ZrHf3O8 (I-42d)

This crystal was built from ZrTi3O8 (P-4m2; itself made from TiO2 by substitution) by replacing Ti by Hf, then rearranging the Hf and Zr atoms into a pattern of space group I-42d.

Quantum ESPRESSO relaxed the cell in PBE, with GBRV 1.5 ultrasoft PBE pseudopotentials, cutoffs of 45 Ry for the orbitals and 360 Ry for the density, and Gaussian smearing of 0.02 eV. That geometry also served for MS2 (VASP). A copy was also relaxed with the machine-learned potential MACE-MPA-0.

Computing times, on virtual CPUs of a shared server
Method | k-points | One run
PBE (Quantum ESPRESSO) | 4×4×4 | 3.3 min on 8 CPUs
MS2 (VASP) | 4×4×4 | not given
MACE-MPA-0 | n/a | under 1 s on 1 CPU
One run is the wall time to compute the 24-atom cell from scratch, at fixed geometry with those k-points, plus any analysis of its bands, orbitals and charges, which differs between methods.

In MS2, the valence edge lies off the points of symmetry and was only roughly located, which at times puts the hole mass 10% or more off.

data_ZrHf3O8
_symmetry_space_group_name_H-M 'I-42d'
_symmetry_Int_Tables_number 122
_cell_length_a 5.692
_cell_length_b 5.692
_cell_length_c 21.314
_cell_angle_alpha 90
_cell_angle_beta 90
_cell_angle_gamma 90
loop_
_atom_site_label
_atom_site_fract_x
_atom_site_fract_y
_atom_site_fract_z
O1 0.2497 0.2486 0.2744
O2 0 0 0.3992
O3 0 0 0.1015
Hf1 0.25 0.2497 0.375
Hf2 0 0 0.5
Zr1 0 0 0

Hf has 6 O at 2.07 to 2.15 Å; Zr has 6 O at 2.08 to 2.16 Å.

Property | Method and value
Band gap (eV) | PBE gives 4.31, MS2 gives 4.45
Formation energy (eV/atom) | PBE gives −3.521, MACE-MPA-0 gives −3.674
Volume per atom (Å³) | PBE gives 14.38, MACE-MPA-0 gives 14.44
Bulk modulus (GPa) | MACE-MPA-0 gives 162
Harmonic-mean electron mass (m_e) | MS2 gives 0.639
Harmonic-mean hole mass (m_e) | MS2 gives 1.91

In PBE the valence edge is mainly O p; the conduction edge is mainly Hf d and Zr d.

At 0 K, MACE-MPA-0 finds no imaginary vibration at the zone centre.